Relaxed structures: YHfC4

Superlattices of YHfC4 and YTiC4 were built with (100) interfaces. Each has n planes of Hf and then n of Ti, and n was varied. Indices refer to the conventional cell of the ordered crystal (Pmmm). Each stands free: its atoms and lattice relaxed, so the two kinds of layer share one in-plane lattice. The two pure crystals are given unstrained, in the same structure.

Y2HfTiC8 (Pmmm), 2 + 2 superlattice, relaxed in PBEsol (VASP):
{"group": "Pmmm", "cell": {"a": 3.518, "b": 6.112, "c": 10.82}, "sites": [["C", "2o", 0.5, 0.372, 0], ["C", "2p", 0.5, 0.3766, 0.5], ["C", "4v", 0.5, 0.2458, 0.1277], ["C", "4v", 0.5, 0.2508, 0.3776], ["C", "4v", 0.5, 0.3746, 0.2548], ["Hf", "2r", 0, 0.5, 0.1279], ["Ti", "2r", 0, 0.5, 0.3778], ["Y", "1a", 0, 0, 0], ["Y", "1c", 0, 0, 0.5], ["Y", "2q", 0, 0, 0.251]]}
